Relaxed structures from a DFT study of Pt on Ge's site in GeSi (F-43m); ordered model, neutral

They can include metastable forms, forms that only their symmetry keeps from distorting, and reference structures, such as a clean host or a free molecule. Many lattices were held, and may come from another functional.

A supercell with the defect (31 Ge, 1 Pt and 32 Si atoms), relaxed in r2SCAN:
64
Lattice="0 11.1066 0 -11.1066 0 0 0 0 11.1066" pbc="T T T"
Ge -5.553 -0.001 0
Ge -8.342 2.764 0.003
Ge -5.553 5.552 0
Ge 0 5.552 0
Ge -2.765 8.34 0.002
Pt 0.001 11.104 0.001
Si -9.761 1.345 1.347
Si -1.346 9.759 1.347
Si -4.16 1.385 1.386
Si -6.943 4.162 1.391
Si -1.386 4.159 1.386
Si -9.72 6.945 1.386
Si -4.163 6.942 1.392
Si -6.946 9.72 1.386
Ge -8.341 0.001 2.765
Ge -11.104 2.764 2.765
Ge -5.553 2.774 2.775
Ge -8.331 5.552 2.775
Ge -2.775 5.552 2.775
Ge -5.553 8.33 2.776
Ge -0.002 8.34 2.766
Ge -2.765 11.103 2.765
Si -6.943 1.39 4.164
Si -1.386 1.385 4.161
Si -9.715 4.162 4.164
Si -4.164 4.163 4.165
Si -6.942 6.941 4.165
Si -1.391 6.942 4.164
Si -9.72 9.719 4.161
Si -4.163 9.714 4.164
Ge -5.553 -0.001 5.554
Ge 0 -0.001 5.554
Ge -8.331 2.774 5.554
Ge -2.775 2.774 5.553
Ge -5.553 5.552 5.554
Ge 0 5.552 5.554
Ge -8.331 8.33 5.553
Ge -2.775 8.33 5.554
Si -9.72 1.385 6.946
Si -4.163 1.39 6.944
Si -6.942 4.163 6.943
Si -1.391 4.162 6.944
Si -9.715 6.942 6.943
Si -4.164 6.941 6.943
Si -6.943 9.714 6.943
Si -1.386 9.719 6.946
Ge -2.764 0.001 8.342
Ge -5.553 2.774 8.332
Ge -0.002 2.764 8.342
Ge -8.331 5.552 8.332
Ge -2.775 5.552 8.332
Ge -11.104 8.34 8.342
Ge -5.553 8.33 8.332
Ge -8.341 11.103 8.342
Si -6.946 1.385 9.721
Si -9.72 4.159 9.721
Si -4.163 4.162 9.716
Si -6.943 6.942 9.716
Si -1.386 6.945 9.721
Si -4.16 9.719 9.721
Si -1.345 1.344 9.761
Si -9.76 9.759 9.76
Ge -2.764 2.763 11.105
Ge -8.341 8.341 11.105

A supercell with the defect (107 Ge, 1 Pt and 108 Si atoms), relaxed in r2SCAN:
216
Lattice="0 16.6599 0 -16.6599 0 0 0 0 16.6599" pbc="T T T"
Ge -2.715 2.721 0.004
Ge -5.532 5.535 0.002
Ge -8.334 8.326 0.001
Ge -2.774 8.331 0
Ge -11.125 11.128 0.002
Ge -5.573 11.087 0.007
Ge -0.003 11.113 0.003
Ge -2.815 13.845 0.043
Ge -13.938 13.945 0.004
Ge -8.329 13.885 0
Ge -5.547 16.657 0.003
Pt -0.089 16.57 0.088
Si -15.308 1.352 1.208
Si -9.717 1.387 1.384
Si -4.144 1.366 1.394
Si -12.482 4.178 1.379
Si -6.935 4.158 1.388
Si -1.383 4.163 1.383
Si -15.272 6.943 1.384
Si -9.719 6.941 1.386
Si -4.162 6.939 1.388
Si -12.502 9.725 1.388
Si -6.955 9.705 1.392
Si -1.392 9.72 1.392
Si -15.294 12.515 1.394
Si -9.721 12.498 1.388
Si -4.2 12.46 1.405
Si -1.438 15.222 1.44
Si -12.496 15.277 1.383
Si -6.94 15.268 1.392
Ge -0.004 2.722 2.716
Ge -13.938 16.655 2.715
Ge -8.329 0 2.774
Ge -11.111 2.776 2.765
Ge -5.542 2.768 2.77
Ge -13.884 5.548 2.765
Ge -8.33 5.549 2.772
Ge -2.775 5.551 2.775
Ge -11.11 8.33 2.772
Ge -5.558 8.322 2.778
Ge 0 8.331 2.774
Ge -13.892 11.118 2.77
Ge -8.338 11.102 2.778
Ge -2.788 11.094 2.788
Ge -0.043 13.844 2.816
Ge -11.109 13.885 2.775
Ge -5.566 13.872 2.788
Ge -2.816 16.617 2.816
Si -12.525 1.388 4.13
Si -1.394 1.366 4.145
Si -15.272 4.134 4.13
Si -15.294 15.266 4.145
Si -6.937 1.383 4.163
Si -9.72 4.161 4.16
Si -4.161 4.159 4.161
Si -12.499 6.94 4.16
Si -6.945 6.934 4.166
Si -1.388 6.939 4.162
Si -15.277 9.723 4.164
Si -9.726 9.715 4.166
Si -4.172 9.705 4.172
Si -12.501 12.499 4.161
Si -6.955 12.488 4.172
Si -1.405 12.46 4.2
Si -9.721 15.272 4.162
Si -4.2 15.255 4.2
Ge -13.889 2.771 5.541
Ge -8.328 2.774 5.546
Ge -2.77 2.768 5.542
Ge -0.002 5.535 5.532
Ge -11.107 5.553 5.546
Ge -13.885 8.332 5.546
Ge -13.892 13.889 5.542
Ge -11.125 16.658 5.532
Ge -0.003 16.657 5.547
Ge -5.552 5.547 5.552
Ge -8.331 8.329 5.552
Ge -2.778 8.322 5.558
Ge -11.113 11.108 5.552
Ge -5.557 11.103 5.557
Ge -0.006 11.087 5.573
Ge -8.338 13.882 5.558
Ge -2.788 13.872 5.566
Ge -5.573 16.653 5.573
Si -15.275 1.385 6.936
Si -9.723 1.389 6.929
Si -4.164 1.383 6.937
Si -12.496 4.164 6.931
Si -6.941 4.161 6.941
Si -1.388 4.158 6.935
Si -15.271 6.936 6.929
Si -9.719 6.941 6.94
Si -4.166 6.934 6.945
Si -12.499 9.719 6.941
Si -6.944 9.716 6.944
Si -15.277 12.496 6.937
Si -9.726 12.494 6.945
Si -12.502 15.272 6.935
Si -1.392 15.268 6.94
Si -1.392 9.705 6.955
Si -4.172 12.488 6.955
Si -6.955 15.268 6.955
Ge -13.883 0.003 8.326
Ge -8.334 -0.001 8.334
Ge -2.774 0 8.329
Ge -16.657 2.777 8.326
Ge -11.103 2.779 8.319
Ge -5.547 2.774 8.328
Ge -2.772 5.549 8.33
Ge -13.881 5.557 8.319
Ge -8.327 5.553 8.327
Ge -11.107 8.333 8.327
Ge -5.552 8.329 8.331
Ge -0.001 8.326 8.334
Ge -13.885 11.113 8.328
Ge -8.331 11.108 8.331
Ge -2.778 11.102 8.338
Ge -11.11 13.888 8.33
Ge -5.558 13.882 8.338
Ge 0 13.885 8.329
Si -12.489 1.392 9.708
Si -6.93 1.389 9.724
Si -1.384 1.387 9.717
Si -15.268 4.171 9.708
Si -9.714 4.165 9.714
Si -4.161 4.161 9.72
Si -12.494 6.946 9.714
Si -6.94 6.941 9.719
Si -1.386 6.941 9.719
Si -15.271 9.73 9.724
Si -9.719 9.72 9.719
Si -4.166 9.715 9.726
Si -12.499 12.499 9.72
Si -6.945 12.494 9.726
Si -1.388 12.498 9.721
Si -15.272 15.276 9.717
Si -9.719 15.274 9.719
Si -4.162 15.272 9.721
Ge -16.651 0.008 11.109
Ge -11.098 0.008 11.098
Ge -13.871 2.789 11.088
Ge -8.319 2.779 11.103
Ge -2.765 2.776 11.111
Ge -16.651 5.562 11.098
Ge -11.1 5.559 11.1
Ge -5.547 5.553 11.107
Ge -13.881 8.341 11.103
Ge -8.327 8.333 11.107
Ge -2.772 8.33 11.111
Ge -11.107 11.113 11.107
Ge -5.552 11.108 11.113
Ge -0.002 11.128 11.125
Ge -13.884 13.894 11.111
Ge -8.33 13.888 11.111
Ge -2.775 13.885 11.109
Ge -5.532 16.658 11.125
Si -15.252 1.408 12.477
Si -9.708 1.392 12.489
Si -4.13 1.388 12.525
Si -12.487 4.172 12.488
Si -6.931 4.164 12.496
Si -1.379 4.178 12.482
Si -9.714 6.946 12.494
Si -4.161 6.94 12.499
Si -15.268 6.952 12.489
Si -12.496 9.729 12.496
Si -6.941 9.719 12.499
Si -1.388 9.725 12.502
Si -15.271 12.53 12.525
Si -9.72 12.499 12.499
Si -4.161 12.499 12.501
Si -12.482 15.281 12.481
Si -6.935 15.272 12.502
Si -1.383 15.277 12.496
Ge -13.862 0.02 13.862
Ge -8.326 0.003 13.883
Ge -16.64 2.798 13.862
Ge -11.088 2.789 13.871
Ge -5.541 2.771 13.889
Ge -2.765 5.549 13.884
Ge -13.871 5.572 13.871
Ge -8.319 5.557 13.881
Ge -16.657 8.334 13.883
Ge -11.103 8.341 13.881
Ge -5.546 8.332 13.886
Ge -13.889 11.118 13.889
Ge -8.328 11.113 13.885
Ge -2.77 11.118 13.892
Ge -11.111 13.894 13.884
Ge -5.542 13.889 13.892
Ge -0.004 13.944 13.938
Ge -2.715 16.656 13.938
Si -12.478 1.408 15.252
Si -6.936 1.385 15.275
Si -1.207 1.353 15.306
Si -4.13 4.134 15.272
Si -15.252 4.182 15.252
Si -9.708 4.171 15.268
Si -6.929 6.936 15.271
Si -1.384 6.943 15.272
Si -12.489 6.952 15.268
Si -15.275 9.724 15.275
Si -9.724 9.73 15.271
Si -4.164 9.723 15.277
Si -12.525 12.53 15.271
Si -6.937 12.496 15.277
Si -1.394 12.515 15.294
Si -9.717 15.276 15.272
Si -4.144 15.266 15.294
Si -15.307 15.452 15.306
Ge -13.863 2.797 16.64
Ge -11.109 0.008 16.651
Ge -8.326 2.777 16.657
Ge -16.651 5.551 16.651
Ge -11.099 5.561 16.652
Ge -13.883 8.334 16.657

A supercell with the defect (31 Ge, 1 Pt and 32 Si atoms), relaxed in HSE06 with r2SCAN's correction to the forces for the k-mesh:
64
Lattice="0 11.0927 0 -11.0927 0 0 0 0 11.0927" pbc="T T T"
Ge -0.005 5.543 0.003
Ge -5.549 11.088 0.003
Ge -8.449 2.644 0.06
Si -1.168 9.928 1.348
Si -4.15 1.392 1.369
Si -6.979 4.114 1.384
Si -1.379 4.128 1.377
Si -9.701 6.944 1.368
Si -4.108 6.985 1.364
Si -6.966 9.714 1.377
Si -9.865 1.232 1.679
Ge -2.764 5.546 2.745
Ge -5.547 8.329 2.745
Ge -2.725 0.047 2.755
Ge -5.541 2.773 2.76
Ge -8.321 5.552 2.76
Ge -11.046 8.369 2.754
Ge -0.024 2.827 2.879
Ge -8.268 11.071 2.876
Si -4.169 4.171 4.146
Si -6.922 6.924 4.146
Si -1.384 6.95 4.124
Si -4.144 9.709 4.124
Si -6.905 1.402 4.184
Si -1.415 1.415 4.219
Si -9.691 4.189 4.185
Si -9.679 9.679 4.218
Ge -5.529 0.003 5.53
Ge -5.55 5.543 5.546
Ge -11.09 5.562 5.53
Ge -2.781 8.312 5.517
Ge -8.305 2.788 5.55
Ge -2.815 2.798 5.576
Ge -8.295 8.278 5.575
Ge -0.006 11.087 5.55
Si -9.705 1.388 6.913
Si -4.211 1.397 6.93
Si -1.405 4.181 6.937
Si -9.695 6.88 6.928
Si -4.163 6.929 6.93
Si -6.91 9.688 6.935
Si -1.406 9.686 6.907
Si -6.933 4.159 6.955
Ge -0.006 8.267 8.245
Ge -2.822 11.086 8.248
Ge -0.008 2.755 8.3
Ge -2.787 5.555 8.337
Ge -5.537 8.306 8.336
Ge -8.335 11.084 8.297
Ge -5.58 2.761 8.354
Ge -8.331 5.513 8.353
Si -1.397 1.258 9.629
Si -9.832 9.693 9.621
Si -6.982 1.359 9.734
Si -9.733 4.111 9.734
Si -4.155 4.138 9.713
Si -6.954 6.937 9.713
Si -1.377 6.941 9.702
Si -4.152 9.715 9.702
Pt -10.945 0.139 11.008
Ge -2.722 2.717 11.055
Ge -5.54 5.552 11.09
Ge -8.376 8.371 11.054
Ge -2.642 8.451 11.076

A supercell with the defect (31 Ge, 1 Pt and 32 Si atoms), relaxed in HSE06 with r2SCAN's correction to the forces for the k-mesh:
64
Lattice="0 11.0927 0 -11.0927 0 0 0 0 11.0927" pbc="T T T"
Ge -5.546 0.001 -0.001
Pt 0.001 0.001 -0.001
Ge -2.761 2.763 0
Ge -5.546 5.547 -0.001
Ge 0.001 5.547 -0.001
Ge -8.33 8.331 0
Si -9.745 1.348 1.349
Si -1.35 9.743 1.349
Si -4.157 1.384 1.385
Si -6.935 4.157 1.391
Si -1.385 4.156 1.385
Si -9.709 6.935 1.385
Si -4.159 6.934 1.391
Si -6.937 9.707 1.385
Ge -8.33 0 2.761
Ge -2.761 0.001 2.761
Ge -5.545 2.773 2.771
Ge 0 2.763 2.761
Ge -8.32 5.547 2.771
Ge -2.771 5.547 2.771
Ge -11.091 8.331 2.761
Ge -5.546 8.321 2.771
Si -6.935 1.389 4.159
Si -1.385 1.384 4.157
Si -9.704 4.157 4.159
Si -4.16 4.159 4.16
Si -6.934 6.933 4.16
Si -1.391 6.934 4.159
Si -9.709 9.707 4.157
Si -4.159 9.702 4.159
Ge -5.546 0.001 5.546
Ge 0.001 0.001 5.546
Ge -8.32 2.773 5.546
Ge -2.771 2.773 5.545
Ge -5.546 5.547 5.546
Ge 0.001 5.547 5.546
Ge -8.32 8.321 5.545
Ge -2.771 8.321 5.546
Si -9.709 1.384 6.937
Si -4.159 1.389 6.935
Si -6.934 4.159 6.934
Si -1.391 4.157 6.935
Si -9.704 6.934 6.935
Si -4.16 6.933 6.934
Si -6.935 9.702 6.935
Si -1.385 9.707 6.937
Ge -8.33 0.001 8.33
Ge -2.761 0 8.33
Ge -11.091 2.763 8.33
Ge -5.546 2.773 8.32
Ge -8.32 5.547 8.32
Ge -2.771 5.547 8.32
Ge -5.545 8.321 8.32
Ge 0 8.331 8.33
Si -1.35 1.348 9.745
Si -6.937 1.384 9.709
Si -9.709 4.156 9.709
Si -4.159 4.157 9.703
Si -6.935 6.934 9.703
Si -1.385 6.935 9.709
Si -9.745 9.743 9.745
Si -4.157 9.707 9.709
Ge -8.33 2.763 11.091
Ge -2.761 8.331 11.091

A supercell with the defect (31 Ge, 1 Pt and 32 Si atoms), relaxed in PBEsol with r2SCAN's correction to the forces for the k-mesh:
64
Lattice="0 11.1205 0 -11.1205 0 0 0 0 11.1205" pbc="T T T"
Ge -8.385 2.755 0.018
Ge -5.559 5.574 0.007
Ge 0.001 5.556 0.003
Ge -8.331 8.295 0.024
Ge -5.56 11.117 0.002
Si -1.174 9.759 1.263
Si -9.827 1.352 1.393
Si -4.142 1.384 1.37
Si -6.943 4.147 1.394
Si -1.397 4.169 1.386
Si -9.711 6.907 1.417
Si -4.148 6.971 1.387
Si -6.96 9.731 1.392
Ge -2.67 0.001 2.685
Ge -8.363 0.009 2.765
Ge -5.545 2.759 2.775
Ge -0.003 2.801 2.795
Ge -8.314 5.529 2.806
Ge -2.777 5.567 2.777
Ge -11.094 8.327 2.777
Ge -5.546 8.351 2.778
Si -4.125 9.747 4.131
Si -6.951 1.384 4.17
Si -1.383 1.39 4.168
Si -9.719 4.164 4.199
Si -4.175 4.171 4.161
Si -6.937 6.957 4.177
Si -1.392 6.96 4.164
Si -9.722 9.728 4.175
Ge -2.796 2.773 5.55
Ge -11.117 5.579 5.546
Ge -8.344 2.751 5.58
Ge -5.561 5.558 5.564
Ge -8.33 8.345 5.573
Ge -2.774 8.356 5.557
Ge -11.117 11.117 5.562
Ge -5.556 11.109 5.554
Si -1.409 4.196 6.908
Si -9.718 6.943 6.949
Si -4.179 6.969 6.944
Si -9.744 1.366 6.985
Si -4.185 1.393 6.952
Si -6.956 4.16 6.95
Si -6.982 9.741 6.996
Si -1.389 9.742 6.967
Ge -11.119 2.834 8.3
Ge -5.597 2.756 8.35
Ge -2.81 5.548 8.323
Ge -8.333 5.558 8.343
Ge -0.021 8.303 8.331
Ge -2.753 0.04 8.356
Ge -5.551 8.361 8.352
Ge -8.452 11.065 8.451
Si -1.362 1.479 9.726
Si -9.732 4.171 9.734
Si -4.217 4.181 9.716
Si -6.939 6.949 9.725
Si -1.406 6.918 9.72
Si -4.142 9.752 9.735
Si -6.994 1.362 9.751
Si -9.882 9.615 9.897
Pt -0.009 0.111 11.026
Ge -2.803 2.819 11.094
Ge -2.724 8.371 11.109

A supercell with the defect (31 Ge, 1 Pt and 32 Si atoms), relaxed in PBEsol with r2SCAN's correction to the forces for the k-mesh:
64
Lattice="0 11.1205 0 -11.1205 0 0 0 0 11.1205" pbc="T T T"
Ge -5.56 0.001 -0.001
Pt 0.001 0.001 -0.001
Ge -8.354 2.767 0.004
Ge -5.56 5.561 -0.001
Ge 0.001 5.561 -0.001
Ge -2.766 8.355 0.004
Si -9.781 1.339 1.34
Si -1.34 9.78 1.34
Si -4.164 1.387 1.388
Si -6.953 4.168 1.393
Si -1.388 4.163 1.388
Si -9.734 6.956 1.388
Si -4.169 6.951 1.393
Si -6.957 9.733 1.388
Ge -8.354 0.006 2.766
Ge -11.115 2.767 2.766
Ge -5.559 2.779 2.778
Ge -8.342 5.561 2.778
Ge -2.778 5.56 2.778
Ge -5.56 8.343 2.778
Ge -0.004 8.355 2.766
Ge -2.766 11.116 2.766
Si -6.953 1.392 4.169
Si -1.388 1.387 4.164
Si -9.728 4.168 4.169
Si -4.17 4.169 4.17
Si -6.952 6.951 4.17
Si -1.393 6.951 4.169
Si -9.734 9.733 4.164
Si -4.169 9.727 4.169
Ge -5.56 0.001 5.56
Ge 0.001 0.001 5.56
Ge -8.342 2.779 5.56
Ge -2.778 2.779 5.559
Ge -5.56 5.561 5.56
Ge 0.001 5.561 5.56
Ge -8.342 8.343 5.559
Ge -2.778 8.343 5.56
Si -9.734 1.387 6.957
Si -4.169 1.392 6.953
Si -6.952 4.169 6.952
Si -1.393 4.168 6.953
Si -9.728 6.951 6.953
Si -4.17 6.951 6.952
Si -6.953 9.727 6.953
Si -1.388 9.733 6.957
Ge -5.56 2.779 8.342
Ge -8.342 5.56 8.342
Ge -2.778 5.561 8.342
Ge -5.559 8.343 8.342
Ge -2.766 0.006 8.354
Ge -0.004 2.767 8.354
Ge -11.115 8.355 8.354
Ge -8.354 11.116 8.354
Si -6.957 1.387 9.734
Si -9.734 4.163 9.734
Si -4.169 4.168 9.728
Si -6.953 6.951 9.728
Si -1.388 6.956 9.734
Si -4.164 9.733 9.734
Si -1.34 1.339 9.781
Si -9.781 9.78 9.781
Ge -2.766 2.767 11.115
Ge -8.354 8.355 11.115
